Relaxed structures: TiTaNbC3

In TiTaNbC3, one Nb atom in 4 was replaced by Zr, Mo or Pb. All runs used one cell of 24 atoms, in which the atoms and the lattice relaxed.

Zr substituting for Nb in TiTaNbC3 (P3m1), 1 in 4, relaxed in PBE (GPAW):
{"group": "P3m1", "cell": {"a": 6.302, "c": 7.7}, "sites": [["C", "1a", 0, 0, 0.4972], ["C", "1b", "1/3", "2/3", 0.1718], ["C", "1c", "2/3", "1/3", 0.8316], ["C", "3d", 0.1689, 0.3379, 0.8291], ["C", "3d", 0.3396, 0.1698, 0.1741], ["C", "3d", 0.5002, 0.0003, 0.4968], ["Nb", "3d", 0.5004, 0.0007, 0.0048], ["Ta", "1b", "1/3", "2/3", 0.6604], ["Ta", "3d", 0.3336, 0.1668, 0.6625], ["Ti", "1c", "2/3", "1/3", 0.3355], ["Ti", "3d", 0.1674, 0.3348, 0.3326], ["Zr", "1a", 0, 0, 0.0039]]}

Mo substituting for Nb in TiTaNbC3 (P3m1), 1 in 4, relaxed in PBE (GPAW):
{"group": "P3m1", "cell": {"a": 6.264, "c": 7.647}, "sites": [["C", "1a", 0, 0, 0.4964], ["C", "1b", "1/3", "2/3", 0.1716], ["C", "1c", "2/3", "1/3", 0.8327], ["C", "3d", 0.0001, 0.5001, 0.497], ["C", "3d", 0.1664, 0.3329, 0.833], ["C", "3d", 0.3316, 0.1658, 0.1712], ["Mo", "1a", 0, 0, 0.0035], ["Nb", "3d", 0.5, 0.0001, 0.0038], ["Ta", "1b", "1/3", "2/3", 0.6633], ["Ta", "3d", 0.3327, 0.1663, 0.665], ["Ti", "1c", "2/3", "1/3", 0.331], ["Ti", "3d", 0.1658, 0.3317, 0.3305]]}

Pb substituting for Nb in TiTaNbC3 (P3m1), 1 in 4, relaxed in PBE (GPAW):
{"group": "P3m1", "cell": {"a": 6.342, "c": 7.764}, "sites": [["C", "1a", 0, 0, 0.4952], ["C", "1b", "1/3", "2/3", 0.1698], ["C", "1c", "2/3", "1/3", 0.8309], ["C", "3d", 0.0001, 0.5, 0.4963], ["C", "3d", 0.1711, 0.3422, 0.8243], ["C", "3d", 0.3512, 0.1756, 0.1764], ["Nb", "3d", 0.5009, 0.0018, 0.004], ["Pb", "1a", 0, 0, 0.0149], ["Ta", "1b", "1/3", "2/3", 0.6538], ["Ta", "3d", 0.3342, 0.1671, 0.6605], ["Ti", "1c", "2/3", "1/3", 0.3443], ["Ti", "3d", 0.1693, 0.3385, 0.3355]]}
